K2MgCrF7 (Imma)

The starting structure is that of Na2MgFeF7 (Imma), with Fe replaced by Cr, and Na replaced by K.

VASP relaxed the atoms and the lattice in PBE+U, with PBE PAW potentials (F, Mg, K_sv, Cr_pv), a 520 eV cutoff, Gaussian smearing of 0.05 eV, U = 3.7 eV on Cr d and 4×4×4 k-points along the computed cell's own vectors. r2SCAN was run once at that geometry, with no U, from the same starting spins. Its potential for Cr has the 3p shell in the core. The spins are collinear and spin–orbit coupling is left out, so no moment has an orbital part. An atom's moment is the part within a sphere round it, so the atoms' moments needn't add up to the cell's. In a test, such moments on V to Ni lay typically 0.2 to 0.4 μB from measured ordered moments. In a test, a search of spin orders like the one below ended with antiparallel spins for three in four known antiferromagnets, and with parallel ones for seven in eight ferromagnets.

Computing times, on virtual CPUs of a shared Intel Xeon server
Method | k-points | Work | Runs | Total CPU time
PBE+U (VASP) | 4×4×4 | 1 cell of 22 atoms, relaxed | 3 | 1.7 h
r2SCAN (VASP) | 4×4×4 | 1 cell of 22 atoms, fixed geometry | 1 | 90 min
A total includes any relaxation, mostly from another method's geometry, and further runs for band edges, spin states, other properties or references, whose cells and meshes can differ.

The PBE+U formation energy is against the pure elements, each relaxed by the same method but with no U on Cr. It includes the fitted corrections of Wang et al. (2021) that the Materials Project uses: −0.462 eV for each F and −1.999 eV for each Cr. In a test on known compounds, such values lay typically 0.05 eV per atom from measured enthalpies, and over 0.18 in one case of ten. It doesn't show whether the crystal is stable against other compounds.

The crystal is orthorhombic, Imma (No. 74), with a = 7.563 Å, b = 10.648 Å, c = 8.063 Å. These and the sites are of the conventional cell, and the computed one has 22 atoms.

Element | Site | Position | Spin moment in PBE+U (μB) | Spin moment in r2SCAN (μB)
F | 8h | 0, 0.0881, 0.7093 | 0.00 | 0.01
F | 16j | 0.3133, 0.1155, 0.0773 | 0.00 | 0.01
F | 4e | 0, 1/4, 0.1601 | 0.00 | 0.00
Mg | 4c | 1/4, 1/4, 1/4 | 0.00 | 0.00
K | 4a | 0, 0, 0 | 0.00 | 0.00
K | 4d | 1/4, 1/4, 3/4 | 0.00 | 0.00
Cr | 4b | 0, 0, 1/2 | 2.91 | 2.87

Property | Method and value
Net spin moment of the 22-atom cell | PBE+U gives 6.00 μB, r2SCAN gives 6.00 μB
Formation energy | PBE+U gives −3.336 eV/atom
Volume | PBE+U gives 14.76 Å³ per atom

In PBE+U the state given has parallel spins, and a gap at the computed k-points. Its spins started with sizes of 4 μB on Cr. The crystal was first relaxed from a start with parallel spins, and one other pattern of signs was then tried at that geometry. The first state is the one given. The other had antiparallel spins that cancel, and lay within 1 meV per atom of Cr of it, above or below. So small a difference leaves the true order open. The relaxation kept the symmetry of the atoms and their starting spins. Any distortions of under 0.02 Å were then averaged out.